Relaxed structures: Al2PSb

A uniaxial stress strained Al2PSb along [0001]. Positive strain is tensile. Indices refer to the conventional cell of the ordered crystal (R3m). On the cubic axes of the simpler crystal in which P and Sb aren't told apart, [0001] is of the type <111>. The atoms and the rest of the lattice relaxed, so that the only stress is the imposed one.

Al2PSb (R3m), relaxed in optB88-vdW (VASP):
{"group": "R3m", "cell": {"a": 4.138, "c": 40.768}, "sites": [["Al", "3a", 0, 0, 0.0003], ["Al", "3a", 0, 0, 0.2425], ["Al", "3a", 0, 0, 0.5002], ["Al", "3a", 0, 0, 0.758], ["P", "3a", 0, 0, 0.5587], ["P", "3a", 0, 0, 0.8164], ["Sb", "3a", 0, 0, 0.0657], ["Sb", "3a", 0, 0, 0.3082]]}

Al2PSb (R3m), relaxed in vdW-DF2 (VASP):
{"group": "R3m", "cell": {"a": 4.217, "c": 41.459}, "sites": [["Al", "3a", 0, 0, 0.2421], ["Al", "3a", 0, 0, 0.4998], ["Al", "3a", 0, 0, 0.7575], ["Al", "3a", 0, 0, 0.9998], ["P", "3a", 0, 0, 0.1838], ["P", "3a", 0, 0, 0.4415], ["Sb", "3a", 0, 0, 0.6915], ["Sb", "3a", 0, 0, 0.934]]}

Al2PSb (R3m), +0.75% uniaxial strain along [0001], relaxed in HSE06 (our DFT code):
{"group": "R3m", "cell": {"a": 4.104, "c": 40.789}, "sites": [["Al", "3a", 0, 0, 0.0004], ["Al", "3a", 0, 0, 0.2427], ["Al", "3a", 0, 0, 0.5003], ["Al", "3a", 0, 0, 0.7579], ["P", "3a", 0, 0, 0.5587], ["P", "3a", 0, 0, 0.8163], ["Sb", "3a", 0, 0, 0.0656], ["Sb", "3a", 0, 0, 0.3082]]}

Al2PSb (R3m), +0.75% uniaxial strain along [0001], relaxed in PBEsol (our DFT code):
{"group": "R3m", "cell": {"a": 4.097, "c": 40.723}, "sites": [["Al", "3a", 0, 0, 0.0004], ["Al", "3a", 0, 0, 0.2426], ["Al", "3a", 0, 0, 0.5002], ["Al", "3a", 0, 0, 0.758], ["P", "3a", 0, 0, 0.5588], ["P", "3a", 0, 0, 0.8165], ["Sb", "3a", 0, 0, 0.0655], ["Sb", "3a", 0, 0, 0.308]]}

Al2PSb (R3m), +0.75% uniaxial strain along [0001], relaxed in r2SCAN (our DFT code):
{"group": "R3m", "cell": {"a": 4.109, "c": 40.827}, "sites": [["Al", "3a", 0, 0, 0.2421], ["Al", "3a", 0, 0, 0.4997], ["Al", "3a", 0, 0, 0.7573], ["Al", "3a", 0, 0, 0.9996], ["P", "3a", 0, 0, 0.1837], ["P", "3a", 0, 0, 0.4413], ["Sb", "3a", 0, 0, 0.6918], ["Sb", "3a", 0, 0, 0.9344]]}

Al2PSb (R3m), +0.75% uniaxial strain along [0001], relaxed in optB88-vdW (VASP):
{"group": "R3m", "cell": {"a": 4.132, "c": 41.075}, "sites": [["Al", "3a", 0, 0, 0.2419], ["Al", "3a", 0, 0, 0.4997], ["Al", "3a", 0, 0, 0.7574], ["Al", "3a", 0, 0, 0.9996], ["P", "3a", 0, 0, 0.1837], ["P", "3a", 0, 0, 0.4414], ["Sb", "3a", 0, 0, 0.6919], ["Sb", "3a", 0, 0, 0.9344]]}

Al2PSb (R3m), +1.5% uniaxial strain along [0001], relaxed in HSE06 (our DFT code):
{"group": "R3m", "cell": {"a": 4.097, "c": 41.092}, "sites": [["Al", "3a", 0, 0, 0.242], ["Al", "3a", 0, 0, 0.4997], ["Al", "3a", 0, 0, 0.7572], ["Al", "3a", 0, 0, 0.9995], ["P", "3a", 0, 0, 0.1838], ["P", "3a", 0, 0, 0.4414], ["Sb", "3a", 0, 0, 0.6919], ["Sb", "3a", 0, 0, 0.9345]]}

Al2PSb (R3m), +1.5% uniaxial strain along [0001], relaxed in PBEsol (our DFT code):
{"group": "R3m", "cell": {"a": 4.09, "c": 41.026}, "sites": [["Al", "3a", 0, 0, 0.0005], ["Al", "3a", 0, 0, 0.2427], ["Al", "3a", 0, 0, 0.5003], ["Al", "3a", 0, 0, 0.7581], ["P", "3a", 0, 0, 0.5587], ["P", "3a", 0, 0, 0.8163], ["Sb", "3a", 0, 0, 0.0654], ["Sb", "3a", 0, 0, 0.3079]]}

Al2PSb (R3m), +1.5% uniaxial strain along [0001], relaxed in r2SCAN (our DFT code):
{"group": "R3m", "cell": {"a": 4.103, "c": 41.131}, "sites": [["Al", "3a", 0, 0, 0.242], ["Al", "3a", 0, 0, 0.4996], ["Al", "3a", 0, 0, 0.7572], ["Al", "3a", 0, 0, 0.9995], ["P", "3a", 0, 0, 0.1839], ["P", "3a", 0, 0, 0.4414], ["Sb", "3a", 0, 0, 0.6919], ["Sb", "3a", 0, 0, 0.9345]]}

Al2PSb (R3m), +1.5% uniaxial strain along [0001], relaxed in optB88-vdW (VASP):
{"group": "R3m", "cell": {"a": 4.126, "c": 41.38}, "sites": [["Al", "3a", 0, 0, 0.0005], ["Al", "3a", 0, 0, 0.2427], ["Al", "3a", 0, 0, 0.5004], ["Al", "3a", 0, 0, 0.7582], ["P", "3a", 0, 0, 0.5585], ["P", "3a", 0, 0, 0.8162], ["Sb", "3a", 0, 0, 0.0656], ["Sb", "3a", 0, 0, 0.308]]}

Al2PSb (R3m), +2.25% uniaxial strain along [0001], relaxed in HSE06 (our DFT code):
{"group": "R3m", "cell": {"a": 4.091, "c": 41.396}, "sites": [["Al", "3a", 0, 0, 0.0006], ["Al", "3a", 0, 0, 0.2429], ["Al", "3a", 0, 0, 0.5004], ["Al", "3a", 0, 0, 0.7581], ["P", "3a", 0, 0, 0.5585], ["P", "3a", 0, 0, 0.816], ["Sb", "3a", 0, 0, 0.0654], ["Sb", "3a", 0, 0, 0.308]]}

Al2PSb (R3m), +2.25% uniaxial strain along [0001], relaxed in PBEsol (our DFT code):
{"group": "R3m", "cell": {"a": 4.084, "c": 41.329}, "sites": [["Al", "3a", 0, 0, 0.0006], ["Al", "3a", 0, 0, 0.2428], ["Al", "3a", 0, 0, 0.5004], ["Al", "3a", 0, 0, 0.7582], ["P", "3a", 0, 0, 0.5585], ["P", "3a", 0, 0, 0.8162], ["Sb", "3a", 0, 0, 0.0654], ["Sb", "3a", 0, 0, 0.3078]]}

Al2PSb (R3m), +2.25% uniaxial strain along [0001], relaxed in r2SCAN (our DFT code):
{"group": "R3m", "cell": {"a": 4.097, "c": 41.435}, "sites": [["Al", "3a", 0, 0, 0.2419], ["Al", "3a", 0, 0, 0.4996], ["Al", "3a", 0, 0, 0.7571], ["Al", "3a", 0, 0, 0.9994], ["P", "3a", 0, 0, 0.184], ["P", "3a", 0, 0, 0.4415], ["Sb", "3a", 0, 0, 0.692], ["Sb", "3a", 0, 0, 0.9346]]}

Al2PSb (R3m), +2.25% uniaxial strain along [0001], relaxed in optB88-vdW (VASP):
{"group": "R3m", "cell": {"a": 4.12, "c": 41.686}, "sites": [["Al", "3a", 0, 0, 0.2417], ["Al", "3a", 0, 0, 0.4996], ["Al", "3a", 0, 0, 0.7572], ["Al", "3a", 0, 0, 0.9994], ["P", "3a", 0, 0, 0.1839], ["P", "3a", 0, 0, 0.4416], ["Sb", "3a", 0, 0, 0.6921], ["Sb", "3a", 0, 0, 0.9345]]}

Al2PSb (R3m), +2.25% uniaxial strain along [0001], relaxed in vdW-DF2 (VASP):
{"group": "R3m", "cell": {"a": 4.201, "c": 42.392}, "sites": [["Al", "3a", 0, 0, 0.0005], ["Al", "3a", 0, 0, 0.2427], ["Al", "3a", 0, 0, 0.5004], ["Al", "3a", 0, 0, 0.7582], ["P", "3a", 0, 0, 0.5582], ["P", "3a", 0, 0, 0.8159], ["Sb", "3a", 0, 0, 0.0658], ["Sb", "3a", 0, 0, 0.3083]]}

Al2PSb (R3m), +2.25% uniaxial strain along [0001], other dimensions held, relaxed in HSE06 (our DFT code):
{"group": "R3m", "cell": {"a": 4.11, "c": 41.396}, "sites": [["Al", "3a", 0, 0, 0.242], ["Al", "3a", 0, 0, 0.4996], ["Al", "3a", 0, 0, 0.7571], ["Al", "3a", 0, 0, 0.9995], ["P", "3a", 0, 0, 0.184], ["P", "3a", 0, 0, 0.4414], ["Sb", "3a", 0, 0, 0.6919], ["Sb", "3a", 0, 0, 0.9345]]}

Al2PSb (R3m), +2.25% uniaxial strain along [0001], other dimensions held, relaxed in PBEsol (our DFT code):
{"group": "R3m", "cell": {"a": 4.103, "c": 41.329}, "sites": [["Al", "3a", 0, 0, 0.2419], ["Al", "3a", 0, 0, 0.4996], ["Al", "3a", 0, 0, 0.7572], ["Al", "3a", 0, 0, 0.9995], ["P", "3a", 0, 0, 0.1838], ["P", "3a", 0, 0, 0.4414], ["Sb", "3a", 0, 0, 0.692], ["Sb", "3a", 0, 0, 0.9345]]}

Al2PSb (R3m), +2.25% uniaxial strain along [0001], other dimensions held, relaxed in r2SCAN (our DFT code):
{"group": "R3m", "cell": {"a": 4.115, "c": 41.435}, "sites": [["Al", "3a", 0, 0, 0.0005], ["Al", "3a", 0, 0, 0.2429], ["Al", "3a", 0, 0, 0.5004], ["Al", "3a", 0, 0, 0.758], ["P", "3a", 0, 0, 0.5585], ["P", "3a", 0, 0, 0.816], ["Sb", "3a", 0, 0, 0.0655], ["Sb", "3a", 0, 0, 0.3081]]}

Al2PSb (R3m), +2.25% uniaxial strain along [0001], other dimensions held, relaxed in optB88-vdW (VASP):
{"group": "R3m", "cell": {"a": 4.138, "c": 41.686}, "sites": [["Al", "3a", 0, 0, 0.0005], ["Al", "3a", 0, 0, 0.2427], ["Al", "3a", 0, 0, 0.5004], ["Al", "3a", 0, 0, 0.7582], ["P", "3a", 0, 0, 0.5584], ["P", "3a", 0, 0, 0.8161], ["Sb", "3a", 0, 0, 0.0656], ["Sb", "3a", 0, 0, 0.3081]]}
